Relaxed structures: SnSiGe2

In SnSiGe2, one Si atom in 6 (site 2 of 2) was replaced by B, Ga or Pb. All runs used one cell of 24 atoms, in which the atoms and the lattice relaxed.

SnSiGe2 (P-4m2), relaxed in r2SCAN (our DFT code):
{"group": "P-4m2", "cell": {"a": 4.117, "c": 17.578}, "sites": [["Ge", "2g", 0, 0.5, 0.2275], ["Ge", "2g", 0, 0.5, 0.5906], ["Ge", "2g", 0, 0.5, 0.9239], ["Si", "1a", 0, 0, 0], ["Si", "2f", 0.5, 0.5, 0.1523], ["Sn", "1c", 0.5, 0.5, 0.5], ["Sn", "2e", 0, 0, 0.319]]}

SnSiGe2 (P-4m2), relaxed in PBEsol (our DFT code):
{"group": "P-4m2", "cell": {"a": 4.113, "c": 17.503}, "sites": [["Ge", "2g", 0, 0.5, 0.2264], ["Ge", "2g", 0, 0.5, 0.591], ["Ge", "2g", 0, 0.5, 0.9244], ["Si", "1a", 0, 0, 0], ["Si", "2f", 0.5, 0.5, 0.1516], ["Sn", "1c", 0.5, 0.5, 0.5], ["Sn", "2e", 0, 0, 0.3182]]}

SnSiGe2 (P-4m2), relaxed in HISS (our DFT code):
{"group": "P-4m2", "cell": {"a": 4.091, "c": 17.476}, "sites": [["Ge", "2g", 0, 0.5, 0.2284], ["Ge", "2g", 0, 0.5, 0.5903], ["Ge", "2g", 0, 0.5, 0.9237], ["Si", "1a", 0, 0, 0], ["Si", "2f", 0.5, 0.5, 0.1529], ["Sn", "1c", 0.5, 0.5, 0.5], ["Sn", "2e", 0, 0, 0.3195]]}

SnSiGe2 (P-4m2), relaxed in LDA (CP2K):
{"group": "P-4m2", "cell": {"a": 4.06, "c": 17.252}, "sites": [["Ge", "2g", 0, 0.5, 0.2285], ["Ge", "2g", 0, 0.5, 0.5903], ["Ge", "2g", 0, 0.5, 0.9237], ["Si", "1a", 0, 0, 0], ["Si", "2f", 0.5, 0.5, 0.1529], ["Sn", "1c", 0.5, 0.5, 0.5], ["Sn", "2e", 0, 0, 0.3196]]}

B substituting for Si (site 2 of 2) in SnSiGe2 (P-4m2), 1 in 6, relaxed in r2SCAN (our DFT code):
24
Lattice="-4.0492 4.0563 0 -4.0492 -4.0563 0 4.0492 0 17.547" pbc="T T T"
Si -4.049 0 0.116
Si 0 0 0.116
Ge -3.881 -2.028 1.473
Ge -4.218 2.028 1.473
B -2.025 -2.028 2.64
Si -2.025 2.028 2.666
Ge -2.025 -0.191 3.793
Ge -6.074 0.191 3.793
Sn -4.049 0 5.469
Sn 0 0 5.469
Ge -4.099 -2.028 7.09
Ge -3.999 2.028 7.09
Sn -2.025 -2.028 8.668
Sn -2.025 2.028 8.772
Ge -2.025 -0.034 10.353
Ge 2.025 0.034 10.353
Sn -4.049 0 11.967
Sn 0 0 11.967
Ge 0.017 -2.028 13.614
Ge -0.017 2.028 13.614
Si -2.025 -2.028 14.92
Si -2.025 2.028 14.977
Ge -2.025 -0.031 16.312
Ge 2.025 0.031 16.312

B substituting for Si (site 2 of 2) in SnSiGe2 (P-4m2), 1 in 6, relaxed in PBEsol (our DFT code):
24
Lattice="-4.0395 4.0435 0 -4.0395 -4.0435 0 4.0395 0 17.5196" pbc="T T T"
Si -4.04 0 0.126
Si 0 0 0.126
Ge -3.862 -2.022 1.48
Ge -4.217 2.022 1.48
B -2.02 -2.022 2.63
Si -2.02 2.022 2.656
Ge -2.02 -0.2 3.769
Ge -6.059 0.2 3.769
Sn -4.04 0 5.443
Sn 0 0 5.443
Ge -4.104 -2.022 7.068
Ge -3.975 2.022 7.068
Sn -2.02 -2.022 8.629
Sn -2.02 2.022 8.771
Ge -2.02 -0.049 10.338
Ge 2.02 0.049 10.338
Sn -4.04 0 11.953
Sn 0 0 11.953
Ge 0.022 -2.022 13.604
Ge -0.022 2.022 13.604
Si -2.02 -2.022 14.9
Si -2.02 2.022 14.973
Ge -2.02 -0.035 16.297
Ge 2.02 0.035 16.297

B substituting for Si (site 2 of 2) in SnSiGe2 (P-4m2), 1 in 6, relaxed in LDA (CP2K):
24
Lattice="-3.9914 4.0013 0 -3.9914 -4.0013 0 3.9914 0 17.2245" pbc="T T T"
Si -3.991 0 0.121
Si 0 0 0.121
Ge -3.816 -2.001 1.461
Ge -4.167 2.001 1.461
B -1.996 -2.001 2.61
Si -1.996 2.001 2.63
Ge -1.996 -0.194 3.74
Ge -5.987 0.194 3.74
Sn -3.991 0 5.38
Sn 0 0 5.38
Ge -4.045 -2.001 6.961
Ge -3.938 2.001 6.961
Sn -1.996 -2.001 8.503
Sn -1.996 2.001 8.615
Ge -1.996 -0.037 10.152
Ge 1.996 0.037 10.152
Sn -3.991 0 11.732
Sn 0 0 11.732
Ge 0.019 -2.001 13.339
Ge -0.019 2.001 13.339
Si -1.996 -2.001 14.629
Si -1.996 2.001 14.695
Ge -1.996 -0.034 16.009
Ge 1.996 0.034 16.009

Ga substituting for Si (site 2 of 2) in SnSiGe2 (P-4m2), 1 in 6, relaxed in r2SCAN (our DFT code):
24
Lattice="-4.1114 4.1176 0 -4.1114 -4.1176 0 4.1114 0 17.6929" pbc="T T T"
Si -4.111 0 -0.001
Si 0 0 -0.001
Ge -4.132 -2.059 1.333
Ge -4.091 2.059 1.333
Ga -2.056 -2.059 2.678
Si -2.056 2.059 2.687
Ge -6.167 -0.023 3.995
Ge -2.056 0.023 3.995
Sn -4.111 0 5.632
Sn 0 0 5.632
Ge -4.085 -2.059 7.244
Ge -4.138 2.059 7.244
Sn -2.056 2.059 8.823
Sn -2.056 -2.059 8.879
Ge -2.056 0.018 10.467
Ge 2.056 -0.018 10.467
Sn -4.111 0 12.062
Sn 0 0 12.062
Ge -0.01 -2.059 13.686
Ge 0.01 2.059 13.686
Si -2.056 -2.059 15.025
Si -2.056 2.059 14.992
Ge -2.056 0.019 16.352
Ge 2.056 -0.019 16.352

Ga substituting for Si (site 2 of 2) in SnSiGe2 (P-4m2), 1 in 6, relaxed in PBEsol (our DFT code):
24
Lattice="-4.1042 4.1104 0 -4.1042 -4.1104 0 4.1042 0 17.6547" pbc="T T T"
Si -4.104 0 -0.001
Si 0 0 -0.001
Ge -4.125 -2.055 1.328
Ge -4.084 2.055 1.328
Ga -2.052 -2.055 2.667
Si -2.052 2.055 2.676
Ge -6.156 -0.022 3.979
Ge -2.052 0.022 3.979
Sn -4.104 0 5.614
Sn 0 0 5.614
Ge -4.072 -2.055 7.225
Ge -4.136 2.055 7.225
Sn -2.052 2.055 8.796
Sn -2.052 -2.055 8.868
Ge -2.052 0.024 10.446
Ge 2.052 -0.024 10.446
Sn -4.104 0 12.041
Sn 0 0 12.041
Ge -0.012 -2.055 13.664
Ge 0.012 2.055 13.664
Si -2.052 -2.055 15.002
Si -2.052 2.055 14.962
Ge -2.052 0.021 16.32
Ge 2.052 -0.021 16.32

Ga substituting for Si (site 2 of 2) in SnSiGe2 (P-4m2), 1 in 6, relaxed in LDA (CP2K):
24
Lattice="-4.0531 4.0605 0 -4.0531 -4.0605 0 4.0531 0 17.3867" pbc="T T T"
Si -4.053 0 -0.001
Si 0 0 -0.001
Ge -4.072 -2.03 1.318
Ge -4.035 2.03 1.318
Ga -2.027 -2.03 2.644
Si -2.027 2.03 2.656
Ge -6.08 -0.018 3.947
Ge -2.027 0.018 3.947
Sn -4.053 0 5.551
Sn 0 0 5.551
Ge -4.026 -2.03 7.127
Ge -4.08 2.03 7.127
Sn -2.027 -2.03 8.729
Sn -2.027 2.03 8.67
Ge -2.027 0.019 10.278
Ge 2.027 -0.019 10.278
Sn -4.053 0 11.839
Sn 0 0 11.839
Ge -0.01 -2.03 13.424
Ge 0.01 2.03 13.424
Si -2.027 2.03 14.716
Si -2.027 -2.03 14.752
Ge -2.027 0.019 16.061
Ge 2.027 -0.019 16.061

Pb substituting for Si (site 2 of 2) in SnSiGe2 (P-4m2), 1 in 6, relaxed in r2SCAN (our DFT code):
24
Lattice="-4.1634 4.1671 0 -4.1634 -4.1671 0 4.1634 0 17.7139" pbc="T T T"
Ge -4.301 -2.084 1.217
Ge -4.026 2.084 1.217
Pb -2.082 -2.084 2.731
Si -2.082 2.084 2.676
Ge -6.245 -0.185 4.167
Ge -2.082 0.185 4.167
Sn -4.163 0 5.747
Sn 0 0 5.747
Ge -4.099 -2.084 7.327
Ge -4.228 2.084 7.327
Sn -2.082 2.084 8.839
Sn -2.082 -2.084 8.975
Ge -2.082 0.042 10.484
Ge 2.082 -0.042 10.484
Sn -4.163 0 12.061
Sn 0 0 12.061
Ge -0.021 -2.084 13.653
Ge 0.021 2.084 13.653
Si -2.082 2.084 14.93
Si -2.082 -2.084 14.998
Ge -2.082 0.037 16.291
Ge 2.082 -0.037 16.291
Si -4.163 0 17.619
Si 0 0 17.619

Pb substituting for Si (site 2 of 2) in SnSiGe2 (P-4m2), 1 in 6, relaxed in PBEsol (our DFT code):
24
Lattice="-4.1604 4.1618 0 -4.1604 -4.1618 0 4.1604 0 17.6453" pbc="T T T"
Ge -4.301 -2.081 1.194
Ge -4.02 2.081 1.194
Si -2.08 2.081 2.649
Pb -2.08 -2.081 2.703
Ge -6.241 -0.187 4.138
Ge -2.08 0.187 4.138
Sn -4.16 0 5.716
Sn 0 0 5.716
Ge -4.087 -2.081 7.298
Ge -4.234 2.081 7.298
Sn -2.08 2.081 8.793
Sn -2.08 -2.081 8.957
Ge 2.08 -0.052 10.455
Ge -2.08 0.052 10.455
Sn -4.16 0 12.029
Sn 0 0 12.029
Ge -0.025 -2.081 13.622
Ge 0.025 2.081 13.622
Si -2.08 2.081 14.874
Si -2.08 -2.081 14.96
Ge -2.08 0.041 16.23
Ge 2.08 -0.041 16.23
Si -4.16 0 17.545
Si 0 0 17.545

Pb substituting for Si (site 2 of 2) in SnSiGe2 (P-4m2), 1 in 6, relaxed in HISS (our DFT code):
24
Lattice="-4.1357 4.1385 0 -4.1357 -4.1385 0 4.1357 0 17.6023" pbc="T T T"
Ge -4.266 -2.069 1.222
Ge -4.006 2.069 1.222
Pb -2.068 -2.069 2.718
Si -2.068 2.069 2.672
Ge -6.204 -0.17 4.149
Ge -2.068 0.17 4.149
Sn -4.136 0 5.716
Sn 0 0 5.716
Ge -4.078 -2.069 7.281
Ge -4.193 2.069 7.281
Sn -2.068 2.069 8.789
Sn -2.068 -2.069 8.906
Ge -2.068 0.035 10.412
Ge 2.068 -0.035 10.412
Sn -4.136 0 11.975
Sn 0 0 11.975
Ge -0.017 -2.069 13.553
Ge 0.017 2.069 13.553
Si -2.068 2.069 14.833
Si -2.068 -2.069 14.894
Ge -2.068 0.035 16.188
Ge 2.068 -0.035 16.188
Si -4.136 0 17.513
Si 0 0 17.513

Pb substituting for Si (site 2 of 2) in SnSiGe2 (P-4m2), 1 in 6, relaxed in LDA (CP2K):
24
Lattice="-4.0987 4.1022 0 -4.0987 -4.1022 0 4.0987 0 17.3873" pbc="T T T"
Ge -4.222 -2.051 1.208
Ge -3.975 2.051 1.208
Si -2.049 2.051 2.641
Pb -2.049 -2.051 2.68
Ge -6.148 -0.158 4.095
Ge -2.049 0.158 4.095
Sn -4.099 0 5.645
Sn 0 0 5.645
Ge -4.041 -2.051 7.192
Ge -4.156 2.051 7.192
Sn -2.049 2.051 8.679
Sn -2.049 -2.051 8.802
Ge -2.049 0.037 10.286
Ge 2.049 -0.037 10.286
Sn -4.099 0 11.83
Sn 0 0 11.83
Ge -0.021 -2.051 13.388
Ge 0.021 2.051 13.388
Si -2.049 2.051 14.647
Si -2.049 -2.051 14.717
Ge -2.049 0.036 15.99
Ge 2.049 -0.036 15.99
Si -4.099 0 17.3
Si 0 0 17.3
